Relaxed structures: Ba3CuIn

Films of Ba3CuIn were cut with (010) or (110) faces. Each has the bulk's composition, and bare surfaces. Indices refer to the conventional cell of the ordered crystal (C2/m). The in-plane lattice was held at the bulk's, and all atoms relaxed.

The (010) surface of Ba3CuIn (C2/m), 8.6 Å film, relaxed in r2SCAN:
40
Lattice="9.9659 -0.0987 0 -0.6048 19.7239 0 0 0 19.4202" pbc="T T F"
Ba 8.393 4.403 5.845
Ba 0.969 15.222 5.845
Ba 3.107 5.707 6.84
Ba 6.254 13.918 6.84
Ba 7.43 9.494 6.88
Ba 1.931 10.131 6.88
Ba 3.073 0.564 7.245
Cu 9.692 6.959 7.218
Cu -0.331 12.666 7.218
Ba 6.288 19.062 7.245
In 5.667 2.974 7.729
In 3.694 16.651 7.729
Cu 0.193 5.067 8.517
Cu 9.169 14.559 8.517
Ba 6.858 6.138 9.168
In 4.206 8.467 9.17
In 5.155 11.158 9.17
Ba 2.503 13.488 9.168
Ba 8.904 2.131 9.345
Ba 0.457 17.494 9.345
Ba 0.759 7.632 10.075
Ba 8.602 11.993 10.075
In 5.457 1.296 10.25
In 3.904 18.329 10.25
Ba 2.806 3.626 10.252
Ba 6.555 16 10.252
Cu 9.471 4.697 10.904
Cu -0.11 14.929 10.904
In 3.997 6.789 11.691
In 5.364 12.836 11.691
Cu -0.029 2.804 12.202
Ba 6.591 9.2 12.175
Ba 2.77 10.426 12.175
Cu 9.39 16.821 12.202
Ba 2.234 0.269 12.54
Ba 7.128 19.356 12.54
Ba 6.557 4.056 12.58
Ba 2.804 15.569 12.58
Ba 1.271 5.36 13.575
Ba 8.09 14.265 13.575

The (010) surface of Ba3CuIn (C2/m), 8.6 Å film, relaxed in PBEsol:
40
Lattice="9.7027 -0.0035 0 -0.4071 19.0546 0 0 0 19.4202" pbc="T T F"
Ba 8.281 4.271 5.912
Ba 1.015 14.78 5.912
Ba 7.343 9.256 6.826
Ba 1.953 9.795 6.826
Ba 3.035 5.542 6.89
Ba 6.26 13.509 6.89
Cu 9.552 6.85 7.187
Cu -0.256 12.201 7.187
Ba 2.972 0.612 7.301
Ba 6.324 18.439 7.301
In 5.573 2.941 7.778
In 3.723 16.11 7.778
Cu 0.26 4.868 8.524
Cu 9.036 14.183 8.524
Ba 6.742 6.035 9.144
Ba 2.554 13.016 9.144
In 4.048 8.253 9.162
In 5.248 10.799 9.162
Ba 8.763 2.074 9.386
Ba 0.532 16.977 9.386
Ba 0.736 7.45 10.034
Ba 8.56 11.601 10.034
In 5.452 1.271 10.258
Ba 2.758 3.488 10.276
Ba 6.538 15.563 10.276
In 3.844 17.78 10.258
Cu 9.239 4.655 10.897
Cu 0.056 14.396 10.897
In 3.926 6.583 11.643
In 5.369 12.468 11.643
Ba 6.527 8.912 12.119
Ba 2.768 10.139 12.119
Cu -0.053 2.674 12.233
Cu 9.349 16.377 12.233
Ba 6.464 3.982 12.53
Ba 2.832 15.069 12.53
Ba 2.156 0.268 12.594
Ba 7.139 18.783 12.594
Ba 1.218 5.253 13.508
Ba 8.077 13.798 13.508

The (110) surface of Ba3CuIn (C2/m), 8.4 Å film, relaxed in r2SCAN:
20
Lattice="9.9658 -0.0963 0 -0.3024 10.1021 0 0 0 20.4493" pbc="T T F"
Ba 8.441 2.87 6.408
Ba 3.106 4.552 7.545
Ba 6.837 8.294 7.532
Cu 9.396 5.532 7.737
Ba 2.578 9.598 7.717
In 5.694 1.741 8.362
Cu 0.201 3.72 9.039
Ba 6.899 4.848 9.643
In 4.168 7.276 9.827
Ba 8.997 0.693 9.973
Ba 0.694 6.404 10.476
In 5.221 9.923 10.622
Ba 2.793 2.249 10.806
Cu 9.49 3.377 11.41
In 3.997 5.356 12.087
Cu 0.295 1.565 12.712
Ba 6.811 7.601 12.732
Ba 6.586 2.545 12.904
Ba 2.552 8.905 12.917
Ba 1.251 4.227 14.041

The (110) surface of Ba3CuIn (C2/m), 8.4 Å film, relaxed in PBEsol:
20
Lattice="9.7027 -0.0034 0 -0.2035 9.7649 0 0 0 20.4493" pbc="T T F"
Ba 8.25 2.941 6.466
Ba 2.997 4.499 7.54
Ba 6.67 8.072 7.524
Ba 2.519 9.341 7.679
Cu 9.206 5.563 7.789
In 5.548 1.747 8.355
Cu 0.23 3.602 9.04
Ba 6.751 4.781 9.689
In 4.026 7.118 9.829
Ba 8.819 0.697 9.929
Ba 0.682 6.253 10.52
In 5.27 9.596 10.62
Ba 2.749 2.168 10.76
Cu 9.27 3.347 11.41
In 3.952 5.202 12.094
Cu 0.294 1.387 12.66
Ba 6.777 7.373 12.77
Ba 6.503 2.45 12.909
Ba 2.627 8.642 12.925
Ba 1.25 4.008 13.983
